Relaxed structures: CsAlSe3

In CsAlSe3, every Al atom was replaced by Ga or In. Each began in the structure of CsAlSe3, and the atoms and the lattice relaxed within its symmetry.

CsAlSe3 (Cc), relaxed in PBEsol (VASP):
{"group": "Cc", "cell": {"a": 7.879, "b": 13.134, "c": 6.651, "beta": 110.7}, "sites": [["Al", "4a", 0.4591, 0.0202, 0.8949], ["Cs", "4a", 0.0073, 0.1658, 0.0067], ["Se", "4a", 0.0651, 0.3278, 0.6011], ["Se", "4a", 0.2284, 0.4259, 0.9133], ["Se", "4a", 0.2792, 0.0772, 0.5449]]}

CsAlSe3 (Cc), relaxed in r2SCAN (VASP):
{"group": "Cc", "cell": {"a": 8.074, "b": 13.349, "c": 6.738, "beta": 110.88}, "sites": [["Al", "4a", 0.4595, 0.0205, 0.8951], ["Cs", "4a", 0.0075, 0.166, 0.0078], ["Se", "4a", 0.0669, 0.3307, 0.599], ["Se", "4a", 0.2201, 0.4257, 0.9119], ["Se", "4a", 0.285, 0.073, 0.5471]]}

CsGaSe3 (Cc), relaxed in PBEsol (VASP):
{"group": "Cc", "cell": {"a": 8.049, "b": 12.898, "c": 6.885, "beta": 114.65}, "sites": [["Cs", "4a", 0.4999, 0.3314, 0.4966], ["Ga", "4a", 0.4565, 0.0242, 0.8922], ["Se", "4a", 0.0818, 0.3247, 0.6138], ["Se", "4a", 0.2267, 0.4257, 0.9288], ["Se", "4a", 0.2741, 0.0721, 0.5295]]}

CsGaSe3 (Cc), relaxed in r2SCAN (VASP):
{"group": "Cc", "cell": {"a": 8.182, "b": 13.207, "c": 6.912, "beta": 113.82}, "sites": [["Cs", "4a", 0.0022, 0.1674, 0.0006], ["Ga", "4a", 0.4579, 0.0229, 0.8924], ["Se", "4a", 0.0776, 0.3287, 0.6094], ["Se", "4a", 0.2206, 0.4248, 0.9234], ["Se", "4a", 0.2809, 0.0705, 0.5352]]}

CsInSe3 (Cc), relaxed in PBEsol (VASP):
{"group": "Cc", "cell": {"a": 8.507, "b": 12.563, "c": 7.375, "beta": 118.57}, "sites": [["Cs", "4a", 0.0158, 0.1706, 0.0167], ["In", "4a", 0.0476, 0.4674, 0.6123], ["Se", "4a", 0.2452, 0.4263, 0.9982], ["Se", "4a", 0.2656, 0.0769, 0.5576], ["Se", "4a", 0.3867, 0.1887, 0.8543]]}

CsInSe3 (Cc), relaxed in r2SCAN (VASP):
{"group": "Cc", "cell": {"a": 8.63, "b": 13.026, "c": 7.395, "beta": 117.86}, "sites": [["Cs", "4a", 0.0137, 0.1681, 0.0127], ["In", "4a", 0.0453, 0.4702, 0.612], ["Se", "4a", 0.2356, 0.426, 0.9925], ["Se", "4a", 0.2693, 0.0768, 0.5628], ["Se", "4a", 0.397, 0.1826, 0.859]]}

CsInSe3 (Cc), held on the lattice of CsAlSe3, relaxed in HSE06 (VASP):
{"group": "Cc", "cell": {"a": 8.359, "b": 13.342, "c": 6.806, "beta": 113.04}, "sites": [["Cs", "4a", 0.4856, 0.3371, 0.494], ["In", "4a", 0.4582, 0.0301, 0.888], ["Se", "4a", 0.0934, 0.3187, 0.6357], ["Se", "4a", 0.2343, 0.4239, 0.9331], ["Se", "4a", 0.2677, 0.0826, 0.5102]]}

CsInSe3 (Cc), held on the lattice of CsAlSe3, relaxed in PBEsol (VASP):
{"group": "Cc", "cell": {"a": 7.896, "b": 13.13, "c": 6.66, "beta": 111.05}, "sites": [["Cs", "4a", 0.4919, 0.3393, 0.4993], ["In", "4a", 0.4577, 0.0298, 0.8877], ["Se", "4a", 0.085, 0.3139, 0.6314], ["Se", "4a", 0.2464, 0.4207, 0.9282], ["Se", "4a", 0.2581, 0.0884, 0.5142]]}

CsInSe3 (Cc), held on the lattice of CsAlSe3, relaxed in r2SCAN (VASP):
{"group": "Cc", "cell": {"a": 8.069, "b": 13.347, "c": 6.735, "beta": 110.85}, "sites": [["Cs", "4a", 0.4938, 0.339, 0.5021], ["In", "4a", 0.4587, 0.0287, 0.8875], ["Se", "4a", 0.0823, 0.3174, 0.6286], ["Se", "4a", 0.2401, 0.4202, 0.9244], ["Se", "4a", 0.2642, 0.0857, 0.5183]]}
